Relaxed structures: HfZrTiN3

One point defect at a time was put into HfZrTiN3: N vacancy (next to 4 Hf, 1 Ti and 1 Zr); Zr vacancy. The perfect cell has 30 atoms. Its lattice was held, and the atoms relaxed.

HfZrTiN3 (I4mm), relaxed in PBE (VASP):
{"group": "I4mm", "cell": {"a": 3.168, "c": 13.48}, "sites": [["Hf", "2a", 0, 0, 0.0055], ["N", "2a", 0, 0, 0.1637], ["N", "2a", 0, 0, 0.5022], ["N", "2a", 0, 0, 0.8343], ["Ti", "2a", 0, 0, 0.6687], ["Zr", "2a", 0, 0, 0.3256]]}

A neutral N vacancy (next to 4 Hf, 1 Ti and 1 Zr) in HfZrTiN3 (I4mm), 30-atom cell, relaxed in PBE (VASP):
{"group": "I4", "cell": {"a": 7.085, "c": 13.48}, "sites": [["Hf", "2a", 0, 0, 0.7949], ["Hf", "8c", 0.1034, 0.3058, 0.2952], ["N", "2a", 0, 0, 0.6365], ["N", "2a", 0, 0, 0.9664], ["N", "8c", 0.1004, 0.3015, 0.7971], ["N", "8c", 0.1014, 0.3002, 0.4669], ["N", "8c", 0.1027, 0.2989, 0.1361], ["Ti", "2a", 0, 0, 0.1272], ["Ti", "8c", 0.098, 0.3054, 0.6312], ["Zr", "2a", 0, 0, 0.4767], ["Zr", "8c", 0.1002, 0.3017, 0.9735]]}

A neutral Zr vacancy in HfZrTiN3 (I4mm), 30-atom cell, relaxed in PBE (VASP):
{"group": "I4", "cell": {"a": 7.085, "c": 13.48}, "sites": [["Hf", "2a", 0, 0, 0.4033], ["Hf", "8c", 0.0983, 0.2962, 0.8965], ["N", "2a", 0, 0, 0.237], ["N", "2a", 0, 0, 0.5683], ["N", "2a", 0, 0, 0.8895], ["N", "8c", 0.0999, 0.2991, 0.3974], ["N", "8c", 0.1011, 0.2979, 0.7357], ["N", "8c", 0.1017, 0.3116, 0.067], ["Ti", "2a", 0, 0, 0.7282], ["Ti", "8c", 0.089, 0.2833, 0.2292], ["Zr", "8c", 0.1191, 0.3055, 0.5741]]}
